Relaxed structures: GaAl3O6

One point defect at a time was put into GaAl3O6: Al vacancy (site 3 of 3); Al-on-Ga antisite. The perfect cell has 40 atoms. Its lattice was held, and the atoms relaxed.

A neutral Al vacancy (site 3 of 3) in GaAl3O6 (R3), 40-atom cell, spin-polarized, relaxed in LDA (VASP):
{"group": "R3", "cell": {"a": 9.591, "c": 13.014}, "sites": [["Al", "3a", 0, 0, 0.3486], ["Al", "3a", 0, 0, 0.8395], ["Al", "9b", 0.0012, 0.4994, 0.6482], ["Al", "9b", 0.0034, 0.5023, 0.8531], ["Al", "9b", 0.0077, 0.5072, 0.3491], ["Ga", "3a", 0, 0, 0.14], ["Ga", "9b", 0.0053, 0.5006, 0.1396], ["O", "9b", 0.0003, 0.154, 0.2525], ["O", "9b", 0.0046, 0.661, 0.2557], ["O", "9b", 0.0067, 0.8445, 0.7578], ["O", "9b", 0.0105, 0.3552, 0.748], ["O", "9b", 0.0132, 0.8258, 0.083], ["O", "9b", 0.0153, 0.2028, 0.5828], ["O", "9b", 0.1721, 0.4939, 0.5867], ["O", "9b", 0.1776, 0.6906, 0.0848]]}

A neutral Al-on-Ga antisite in GaAl3O6 (R3), 40-atom cell, relaxed in LDA (VASP):
{"group": "R3", "cell": {"a": 9.591, "c": 13.014}, "sites": [["Al", "3a", 0, 0, 0.1469], ["Al", "3a", 0, 0, 0.3501], ["Al", "3a", 0, 0, 0.6476], ["Al", "3a", 0, 0, 0.853], ["Al", "9b", 0.0004, 0.4999, 0.6479], ["Al", "9b", 0.0016, 0.5009, 0.8529], ["Al", "9b", 0.1673, 0.8319, 0.6833], ["Ga", "9b", 0.1666, 0.3335, 0.4757], ["O", "9b", 0.0001, 0.1525, 0.2504], ["O", "9b", 0.0016, 0.6562, 0.2531], ["O", "9b", 0.0063, 0.3535, 0.7492], ["O", "9b", 0.0079, 0.8538, 0.7499], ["O", "9b", 0.01, 0.1794, 0.5858], ["O", "9b", 0.0132, 0.8323, 0.0843], ["O", "9b", 0.1684, 0.4893, 0.5854], ["O", "9b", 0.1732, 0.6875, 0.083]]}
